Relaxed structures: Cu2CdSnS4

A uniaxial stress strained Cu2CdSnS4 along [001]. Positive strain is tensile. The atoms and the rest of the lattice relaxed, so that the only stress is the imposed one.

Cu2CdSnS4 (I-42m), relaxed in PBE0 (our DFT code):
{"group": "I-42m", "cell": {"a": 5.613, "c": 10.905}, "sites": [["Cd", "2a", 0, 0, 0], ["Cu", "4d", 0, 0.5, 0.25], ["S", "8i", 0.2399, 0.2399, 0.6363], ["Sn", "2b", 0, 0, 0.5]]}

Cu2CdSnS4 (I-42m), -1.2% uniaxial strain along [001], relaxed in r2SCAN (our DFT code):
{"group": "I-42m", "cell": {"a": 5.608, "c": 10.751}, "sites": [["Cd", "2a", 0, 0, 0], ["Cu", "4d", 0, 0.5, 0.25], ["S", "8i", 0.2415, 0.2415, 0.64], ["Sn", "2b", 0, 0, 0.5]]}

Cu2CdSnS4 (I-42m), -1.2% uniaxial strain along [001], relaxed in PBEsol (our DFT code):
{"group": "I-42m", "cell": {"a": 5.556, "c": 10.7}, "sites": [["Cd", "2a", 0, 0, 0], ["Cu", "4d", 0, 0.5, 0.25], ["S", "8i", 0.2437, 0.2437, 0.6419], ["Sn", "2b", 0, 0, 0.5]]}

Cu2CdSnS4 (I-42m), -1.2% uniaxial strain along [001], relaxed in HSE06 (our DFT code):
{"group": "I-42m", "cell": {"a": 5.642, "c": 10.785}, "sites": [["Cd", "2a", 0, 0, 0], ["Cu", "4d", 0, 0.5, 0.25], ["S", "8i", 0.2399, 0.2399, 0.6368], ["Sn", "2b", 0, 0, 0.5]]}

Cu2CdSnS4 (I-42m), -1.2% uniaxial strain along [001], relaxed in PBE0 (our DFT code):
{"group": "I-42m", "cell": {"a": 5.638, "c": 10.774}, "sites": [["Cd", "2a", 0, 0, 0], ["Cu", "4d", 0, 0.5, 0.25], ["S", "8i", 0.2399, 0.2399, 0.6367], ["Sn", "2b", 0, 0, 0.5]]}

Cu2CdSnS4 (I-42m), +1.2% uniaxial strain along [001], relaxed in r2SCAN (our DFT code):
{"group": "I-42m", "cell": {"a": 5.557, "c": 11.012}, "sites": [["Cd", "2a", 0, 0, 0], ["Cu", "4d", 0, 0.5, 0.25], ["S", "8i", 0.2417, 0.2417, 0.6393], ["Sn", "2b", 0, 0, 0.5]]}

Cu2CdSnS4 (I-42m), +1.2% uniaxial strain along [001], relaxed in PBEsol (our DFT code):
{"group": "I-42m", "cell": {"a": 5.503, "c": 10.959}, "sites": [["Cd", "2a", 0, 0, 0], ["Cu", "4d", 0, 0.5, 0.25], ["S", "8i", 0.2439, 0.2439, 0.6412], ["Sn", "2b", 0, 0, 0.5]]}

Cu2CdSnS4 (I-42m), +1.2% uniaxial strain along [001], relaxed in HSE06 (our DFT code):
{"group": "I-42m", "cell": {"a": 5.592, "c": 11.047}, "sites": [["Cd", "2a", 0, 0, 0], ["Cu", "4d", 0, 0.5, 0.25], ["S", "8i", 0.2401, 0.2401, 0.636], ["Sn", "2b", 0, 0, 0.5]]}

Cu2CdSnS4 (I-42m), +1.2% uniaxial strain along [001], relaxed in PBE0 (our DFT code):
{"group": "I-42m", "cell": {"a": 5.588, "c": 11.036}, "sites": [["Cd", "2a", 0, 0, 0], ["Cu", "4d", 0, 0.5, 0.25], ["S", "8i", 0.24, 0.24, 0.6359], ["Sn", "2b", 0, 0, 0.5]]}

Cu2CdSnS4 (I-42m), +2.4% uniaxial strain along [001], relaxed in r2SCAN (our DFT code):
{"group": "I-42m", "cell": {"a": 5.531, "c": 11.143}, "sites": [["Cd", "2a", 0, 0, 0], ["Cu", "4d", 0, 0.5, 0.25], ["S", "8i", 0.2418, 0.2418, 0.639], ["Sn", "2b", 0, 0, 0.5]]}

Cu2CdSnS4 (I-42m), +2.4% uniaxial strain along [001], relaxed in PBEsol (our DFT code):
{"group": "I-42m", "cell": {"a": 5.478, "c": 11.089}, "sites": [["Cd", "2a", 0, 0, 0], ["Cu", "4d", 0, 0.5, 0.25], ["S", "8i", 0.244, 0.244, 0.6409], ["Sn", "2b", 0, 0, 0.5]]}

Cu2CdSnS4 (I-42m), +2.4% uniaxial strain along [001], relaxed in BEEF-vdW (VASP):
{"group": "I-42m", "cell": {"a": 5.628, "c": 11.349}, "sites": [["Cd", "2a", 0, 0, 0], ["Cu", "4d", 0, 0.5, 0.25], ["S", "8i", 0.2413, 0.2413, 0.6382], ["Sn", "2b", 0, 0, 0.5]]}

Cu2CdSnS4 (I-42m), +2.4% uniaxial strain along [001], relaxed in HSE06 (our DFT code):
{"group": "I-42m", "cell": {"a": 5.568, "c": 11.178}, "sites": [["Cd", "2a", 0, 0, 0], ["Cu", "4d", 0, 0.5, 0.25], ["S", "8i", 0.2401, 0.2401, 0.6356], ["Sn", "2b", 0, 0, 0.5]]}

Cu2CdSnS4 (I-42m), +2.4% uniaxial strain along [001], relaxed in PBE0 (our DFT code):
{"group": "I-42m", "cell": {"a": 5.564, "c": 11.167}, "sites": [["Cd", "2a", 0, 0, 0], ["Cu", "4d", 0, 0.5, 0.25], ["S", "8i", 0.2401, 0.2401, 0.6355], ["Sn", "2b", 0, 0, 0.5]]}

Cu2CdSnS4 (I-42m), +2.4% uniaxial strain along [001], other dimensions held, relaxed in r2SCAN (our DFT code):
{"group": "I-42m", "cell": {"a": 5.582, "c": 11.143}, "sites": [["Cd", "2a", 0, 0, 0], ["Cu", "4d", 0, 0.5, 0.25], ["S", "8i", 0.2414, 0.2414, 0.6388], ["Sn", "2b", 0, 0, 0.5]]}

Cu2CdSnS4 (I-42m), +2.4% uniaxial strain along [001], other dimensions held, relaxed in PBEsol (our DFT code):
{"group": "I-42m", "cell": {"a": 5.53, "c": 11.089}, "sites": [["Cd", "2a", 0, 0, 0], ["Cu", "4d", 0, 0.5, 0.25], ["S", "8i", 0.2437, 0.2437, 0.6408], ["Sn", "2b", 0, 0, 0.5]]}

Cu2CdSnS4 (I-42m), +2.4% uniaxial strain along [001], other dimensions held, relaxed in HSE06 (our DFT code):
{"group": "I-42m", "cell": {"a": 5.617, "c": 11.178}, "sites": [["Cd", "2a", 0, 0, 0], ["Cu", "4d", 0, 0.5, 0.25], ["S", "8i", 0.2397, 0.2397, 0.6352], ["Sn", "2b", 0, 0, 0.5]]}

Cu2CdSnS4 (I-42m), +2.4% uniaxial strain along [001], other dimensions held, relaxed in PBE0 (our DFT code):
{"group": "I-42m", "cell": {"a": 5.613, "c": 11.167}, "sites": [["Cd", "2a", 0, 0, 0], ["Cu", "4d", 0, 0.5, 0.25], ["S", "8i", 0.2397, 0.2397, 0.6351], ["Sn", "2b", 0, 0, 0.5]]}
